Relaxed structures from a DFT study of interstitial Cl in Nb2O5 (C2/c)

They can include metastable forms and reference structures, such as a clean host or a free molecule. Learned potentials proposed many of the starting structures, and made any amorphous part.

A periodic cell (ClNb20O50, charge -1), relaxed in DD-RSH-CAM:
71
Lattice="6.3972 -7.3394 0.0298 -7.8231 -2.4465 5.3619 -4.9713 -7.3394 -5.4214" pbc="T T T"
Nb -0.666 -13.467 -4.159
Nb -3.595 -11.062 -4.09
O -5.286 -6.735 -4.088
Nb -3.487 -6.091 -4.068
O -1.632 -14.983 -3.392
O -1.747 -10.097 -3.337
O -4.279 -9.428 -2.915
O 2.205 -11.978 -2.788
O -0.769 -12.418 -2.733
O -7.131 -10.086 -2.657
O -0.752 -7.569 -2.613
O -3.397 -11.685 -2.215
O 3.11 -9.422 -1.957
O -3.231 -6.999 -2.045
Nb -1.543 -11.014 -1.456
O 0.318 -10.421 -1.455
O -5.927 -12.815 -1.364
Nb -7.807 -8.656 -1.363
Nb -4.245 -8.521 -1.412
O -6.044 -7.921 -1.35
Nb -1.449 -6.055 -1.386
Nb 2.106 -10.95 -1.34
Nb 2.174 -6.028 -1.343
O 0.36 -5.46 -1.347
Nb -3.998 -13.38 -1.246
O -2.485 -9.461 -0.753
O -8.775 -11.915 -0.705
O 3.978 -6.979 -0.679
O -2.442 -4.548 -0.712
O -2.154 -12.635 -0.619
O -8.973 -7.418 -0.569
O -4.97 -14.875 -0.121
O -4.918 -10.048 -0.143
O 1.547 -7.554 -0.109
O -4.876 -5.152 -0.115
O 1.504 -2.619 -0.085
O -7.812 -14.419 0.001
O -7.723 -9.658 0.079
O -1.515 -7.075 0.06
O -1.485 -2.132 0.11
O -10.292 -10.058 0.609
O 2.436 -5.173 0.642
O -3.964 -2.759 0.642
O -3.94 -7.666 0.671
O -4.032 -12.54 0.825
Cl -0.895 -11.16 0.901
O -0.399 -4.302 1.219
Nb -8.543 -11.056 1.318
Nb -2.137 -8.592 1.309
O -6.764 -6.685 1.286
Nb -4.918 -6.164 1.348
Nb -8.568 -6.097 1.276
Nb -2.2 -3.685 1.259
O -6.763 -11.677 1.377
Nb -4.992 -10.972 1.37
Nb 1.578 -8.473 1.398
O -0.246 -8.774 1.473
O -9.532 -7.636 1.987
O -3.12 -5.226 1.995
O -3.229 -10.053 2.054
O -5.694 -9.494 2.557
O -2.199 -7.568 2.746
O 1.003 -6.928 2.671
O -5.54 -4.702 2.655
O -8.661 -5.222 2.847
O -4.651 -7.019 3.333
O -4.614 -2.161 3.323
Nb -2.866 -10.993 3.99
O -1.055 -10.389 3.975
Nb -2.724 -6.021 3.994
Nb -5.634 -3.643 4.065

A periodic cell (ClNb20O50, net moment 1 μB), relaxed in HSE06:
71
Lattice="6.3972 -7.3394 0.0298 -7.8231 -2.4465 5.3619 -4.9713 -7.3394 -5.4214" pbc="T T T"
Nb -0.705 -13.507 -4.103
Nb -3.56 -11.105 -4.059
O -5.313 -6.806 -4.1
Nb -3.518 -6.162 -4.091
O -1.68 -15.093 -3.432
O -1.735 -10.157 -3.385
O -4.259 -9.529 -2.893
O 2.23 -12.023 -2.83
O -0.782 -12.534 -2.631
O -7.109 -10.094 -2.607
O -0.726 -7.647 -2.579
O -3.231 -7.042 -2.055
O -3.257 -11.803 -2.029
O 3.179 -9.482 -2.022
O 0.397 -10.418 -1.596
O -6.019 -12.866 -1.424
Nb -1.444 -10.974 -1.407
Nb 2.179 -10.99 -1.367
Nb -7.819 -8.594 -1.369
Nb -4.242 -8.553 -1.414
O -6.041 -7.913 -1.378
Nb -1.444 -6.115 -1.39
O 0.345 -5.49 -1.351
Nb -4.176 -13.378 -1.322
Nb 2.16 -6.093 -1.341
O -2.461 -14.445 -0.686
O -8.82 -11.916 -0.701
O -2.488 -9.468 -0.732
O 3.944 -7.044 -0.682
O -2.436 -4.611 -0.722
O -4.929 -14.977 -0.191
O -4.944 -10.072 -0.172
O -1.539 -12.195 -0.086
O 1.423 -7.671 -0.119
O -4.958 -5.136 -0.119
O 1.476 -2.734 -0.091
O -7.85 -14.428 0.091
O -7.818 -9.561 0.116
O -1.474 -7.14 0.085
O -1.415 -2.213 0.076
O -10.322 -10.149 0.64
O -3.875 -2.789 0.624
O -3.957 -12.589 0.666
O -3.956 -7.681 0.657
O 2.44 -5.274 0.678
Cl -0.344 -10.28 0.987
O -6.734 -11.707 1.282
Nb -8.53 -11.096 1.313
Nb -4.947 -11.036 1.321
Nb -2.22 -8.555 1.323
O -6.741 -6.807 1.317
Nb -8.54 -6.202 1.273
Nb -4.953 -6.15 1.346
O -0.37 -4.368 1.305
Nb -2.187 -3.709 1.313
Nb 1.535 -8.531 1.416
O -3.172 -10.122 1.974
O -9.531 -7.719 1.953
O -3.159 -5.241 1.998
O -0.343 -8.439 2.064
O -5.657 -9.553 2.544
O 1.038 -6.846 2.549
O -5.608 -4.724 2.644
O -8.546 -5.149 2.717
O -2.437 -7.616 2.833
O -4.744 -7.013 3.398
O -4.621 -2.167 3.378
Nb -2.847 -11.005 4.001
Nb -2.856 -6.091 4.029
O -7.445 -3.038 4.018
Nb -5.645 -3.668 4.084

A periodic cell (ClNb20O50, charge +3), relaxed in r2SCAN:
71
Lattice="6.3972 -7.3394 0.0298 -7.8231 -2.4465 5.3619 -4.9713 -7.3394 -5.4214" pbc="T T T"
Nb -0.745 -13.738 -4.455
Nb -3.514 -11.15 -4.065
O -5.353 -6.851 -4.062
Nb -3.53 -6.121 -4.074
O -1.758 -15.049 -3.468
O -1.694 -10.227 -3.397
O -4.175 -9.5 -2.923
O 2.184 -11.932 -2.843
O -0.741 -12.772 -2.495
O -6.999 -9.977 -2.541
O -0.758 -7.637 -2.48
O -3.194 -11.873 -2.054
O 3.163 -9.357 -2.062
O -3.287 -6.94 -1.986
O -6.159 -7.708 -1.589
Cl -6.145 -6.115 -1.5
Nb 2.064 -6.053 -1.451
Nb -4.259 -13.415 -1.384
Nb -1.481 -10.884 -1.359
O 0.359 -10.367 -1.396
Nb -8.079 -8.714 -1.434
Nb -4.145 -8.596 -1.376
O 0.319 -5.303 -1.427
O -6.009 -12.653 -1.322
Nb 2.226 -10.89 -1.339
Nb -1.459 -6.071 -1.338
O 3.967 -6.997 -0.828
O -2.406 -14.326 -0.73
O -8.849 -11.84 -0.698
O -2.433 -9.35 -0.712
O -2.386 -4.451 -0.711
O -5.056 -9.98 -0.272
O 1.403 -7.6 -0.294
O -4.947 -14.958 -0.235
O 1.388 -2.762 -0.162
O -4.752 -5.001 0.004
O -1.449 -11.937 0.122
O -1.402 -2.111 0.146
O -7.847 -9.484 0.182
O -1.431 -6.993 0.226
O -7.836 -14.382 0.257
O -3.921 -12.569 0.633
O -10.361 -10.148 0.679
O -3.936 -7.663 0.682
O 2.461 -5.31 0.653
O -3.905 -2.711 0.675
O -6.672 -6.834 1.234
Nb -8.488 -6.239 1.216
O -6.749 -11.746 1.309
Nb -8.543 -11.067 1.342
Nb -4.959 -11.037 1.253
O -0.399 -9.297 1.274
Nb 1.364 -8.552 1.262
Nb -2.128 -3.66 1.342
Nb -2.166 -8.52 1.424
O -0.353 -4.413 1.362
Nb -4.867 -6.109 1.465
O -3.167 -10.125 1.926
O -9.55 -7.707 1.928
O -3.097 -5.177 2.11
O -5.708 -9.466 2.382
O 0.718 -7.049 2.487
O -5.722 -4.613 2.55
O -8.476 -5.207 2.775
O -2.116 -7.584 2.972
O -4.75 -2.1 3.341
O -4.627 -6.955 3.415
Nb -2.778 -11.104 3.894
O -1.088 -10.18 4.025
Nb -2.827 -6.041 4.142
Nb -5.774 -3.699 4.114

A periodic cell (ClNb20O50, charge +2, atomic moments summing to 0.9 μB), relaxed in r2SCAN:
71
Lattice="6.3972 -7.3394 0.0298 -7.8231 -2.4465 5.3619 -4.9713 -7.3394 -5.4214" pbc="T T T"
Nb -0.688 -13.441 -4.122
Nb -3.635 -11.1 -4.15
O -5.346 -6.943 -4.126
Nb -3.597 -6.182 -4.082
O -1.729 -10.133 -3.507
O -1.714 -15.022 -3.405
O -4.256 -9.539 -2.952
O 2.133 -11.992 -2.89
O -0.702 -12.527 -2.55
O -7.1 -10.053 -2.548
O -0.712 -7.652 -2.486
O -3.228 -11.861 -2.091
O 3.151 -9.444 -2.011
O -3.232 -7.008 -2.025
Nb -1.451 -10.8 -1.705
O 0.35 -10.263 -1.458
Nb -4.252 -13.387 -1.38
O -6.033 -12.66 -1.378
Nb 2.167 -10.994 -1.363
Nb -7.801 -8.49 -1.416
Nb -4.261 -8.549 -1.422
O -6.025 -7.781 -1.409
Nb 2.144 -6.065 -1.389
O 0.346 -5.363 -1.371
Nb -1.429 -6.104 -1.325
O -2.438 -14.296 -0.719
O -8.817 -11.821 -0.707
O -2.426 -9.439 -0.731
O 3.933 -6.997 -0.701
O -2.468 -4.547 -0.72
O -4.953 -14.961 -0.209
O -4.953 -10.074 -0.239
O 1.421 -7.627 -0.236
O -4.975 -5.165 -0.186
O 1.407 -2.725 -0.213
O -1.403 -12.065 0.018
O -7.805 -14.367 0.153
O -7.774 -9.421 0.187
O -1.42 -7.061 0.222
O -1.444 -2.182 0.166
O -10.337 -10.158 0.644
O -3.924 -12.599 0.659
O -3.962 -7.706 0.671
O 2.44 -5.266 0.67
O -3.984 -2.806 0.669
Cl -0.658 -10.943 0.965
O -6.742 -11.789 1.29
Nb -4.958 -11.039 1.305
Nb -8.451 -10.931 1.256
Nb 1.553 -8.5 1.339
O -6.779 -6.839 1.305
Nb -8.636 -6.283 1.32
Nb -4.996 -6.154 1.348
O -0.416 -4.48 1.285
Nb -2.189 -3.704 1.341
Nb -2.264 -8.499 1.39
O -0.335 -9.116 1.521
O -3.195 -10.119 1.998
O -9.58 -7.784 1.985
O -3.144 -5.273 1.999
O -5.708 -9.51 2.442
O 0.724 -7.021 2.505
O -5.58 -4.671 2.597
O -8.58 -5.186 2.779
O -2.143 -7.602 2.942
O -4.632 -6.989 3.368
O -4.63 -2.062 3.395
Nb -2.862 -10.99 4.023
O -1.067 -10.265 4
Nb -2.852 -6 4.045
Nb -5.666 -3.571 4.085

A periodic cell (ClNb20O50, atomic moments summing to 0.9 μB), relaxed in r2SCAN:
71
Lattice="6.3972 -7.3394 0.0298 -7.8231 -2.4465 5.3619 -4.9713 -7.3394 -5.4214" pbc="T T T"
Nb -0.704 -13.564 -4.068
Nb -3.53 -11.041 -4.09
O -5.314 -6.923 -4.073
Nb -3.547 -6.158 -4.061
O -1.723 -15.098 -3.413
O -1.74 -10.162 -3.422
O -4.265 -9.541 -2.914
O 2.182 -12.057 -2.774
O -0.682 -12.505 -2.577
O -7.086 -10.105 -2.538
O -0.986 -7.641 -2.49
O -3.21 -11.899 -2.048
O 3.221 -9.491 -1.984
O -3.307 -6.98 -1.99
O -6.001 -12.75 -1.666
Nb -4.235 -13.425 -1.411
Nb -1.407 -11.002 -1.375
Nb -7.825 -8.55 -1.405
Nb -4.249 -8.53 -1.386
O -6.048 -7.827 -1.385
O 0.376 -5.412 -1.395
Nb 2.166 -10.997 -1.28
O 0.379 -10.284 -1.339
Nb -1.416 -6.082 -1.35
Nb 2.207 -6.03 -1.299
O -8.886 -11.879 -0.769
O -2.447 -14.364 -0.727
O -2.463 -9.47 -0.715
O 3.919 -7.094 -0.658
O -2.427 -4.547 -0.674
O -5.004 -14.924 -0.184
O -5.016 -10.126 -0.216
O 1.422 -7.654 -0.241
O -4.959 -5.201 -0.19
O 1.425 -2.745 -0.217
O -7.92 -14.659 -0.071
O -1.379 -11.988 0.15
O -7.83 -9.56 0.123
O -1.416 -7.071 0.195
O -1.379 -2.206 0.221
O -3.884 -12.593 0.625
O -10.347 -10.153 0.634
O -3.946 -7.745 0.651
O 2.445 -5.286 0.717
O -3.914 -2.837 0.68
Cl -6.749 -12.741 0.929
Nb -8.594 -11.02 1.299
O -0.341 -9.368 1.32
Nb -2.112 -8.62 1.304
Nb 1.433 -8.616 1.308
O -6.778 -6.921 1.269
Nb -8.574 -6.165 1.299
Nb -5.007 -6.228 1.317
O -0.328 -4.471 1.289
Nb -4.876 -10.978 1.372
Nb -2.111 -3.766 1.362
O -3.098 -10.226 1.963
O -9.564 -7.718 1.964
O -3.176 -5.289 1.992
O -6.732 -10.927 2.128
O -5.371 -9.256 2.45
O -5.721 -4.623 2.426
O 0.761 -7.115 2.492
O -2.171 -7.651 2.831
O -8.495 -5.219 2.853
O -4.653 -2.118 3.34
O -4.68 -6.88 3.371
O -1.07 -10.25 4.044
Nb -2.854 -6.068 3.988
Nb -5.686 -3.648 3.955
Nb -2.828 -11.036 4.069

A periodic cell (ClNb20O50, net moment 1 μB), relaxed in DD-RSH-CAM:
71
Lattice="6.3972 -7.3394 0.0298 -7.8231 -2.4465 5.3619 -4.9713 -7.3394 -5.4214" pbc="T T T"
Nb -0.71 -13.5 -4.113
Nb -3.552 -11.095 -4.052
O -5.312 -6.766 -4.101
Nb -3.51 -6.156 -4.081
O -1.68 -15.083 -3.429
O -1.73 -10.147 -3.379
O -4.245 -9.535 -2.874
O 2.251 -12.032 -2.81
O -0.799 -12.53 -2.652
O -7.127 -10.085 -2.628
O -0.744 -7.638 -2.602
O -3.233 -7.053 -2.058
O -3.257 -11.816 -2.04
O 3.178 -9.492 -2.025
O 0.402 -10.462 -1.589
O -6.017 -12.897 -1.417
Nb -1.447 -10.983 -1.415
Nb 2.185 -10.998 -1.363
Nb -7.826 -8.598 -1.375
Nb -4.234 -8.565 -1.407
O -6.04 -7.956 -1.378
Nb -1.446 -6.124 -1.397
Nb -4.173 -13.383 -1.316
Nb 2.164 -6.098 -1.333
O 0.345 -5.53 -1.347
O -2.458 -14.451 -0.678
O -8.817 -11.925 -0.701
O -2.49 -9.484 -0.729
O 3.945 -7.052 -0.679
O -2.43 -4.624 -0.716
O -4.91 -14.965 -0.163
O -1.558 -12.197 -0.104
O -4.934 -10.065 -0.147
O 1.443 -7.665 -0.095
O -4.936 -5.132 -0.099
O 1.494 -2.724 -0.073
O -7.869 -14.437 0.068
O -7.833 -9.57 0.093
O -1.489 -7.156 0.062
O -1.427 -2.22 0.055
O -10.324 -10.139 0.631
O -3.869 -2.785 0.621
O -3.958 -12.575 0.66
O -3.96 -7.673 0.657
O 2.433 -5.266 0.672
Cl -0.341 -10.272 0.986
O -6.739 -11.672 1.291
Nb -8.538 -11.09 1.304
Nb -4.951 -11.03 1.332
Nb -2.24 -8.542 1.317
O -6.741 -6.763 1.316
Nb -8.544 -6.194 1.266
O -0.364 -4.329 1.307
Nb -2.188 -3.701 1.305
Nb 1.55 -8.525 1.423
Nb -4.949 -6.141 1.356
O -3.178 -10.107 1.981
O -0.348 -8.42 2.036
O -9.526 -7.707 1.959
O -3.156 -5.228 2.005
O -5.646 -9.561 2.568
O 1.041 -6.87 2.577
O -8.564 -5.138 2.696
O -5.591 -4.726 2.658
O -2.435 -7.599 2.81
O -4.744 -7.026 3.391
O -4.629 -2.173 3.374
Nb -2.853 -11.013 3.997
Nb -2.855 -6.095 4.023
O -7.447 -3.071 4.013
Nb -5.646 -3.673 4.091
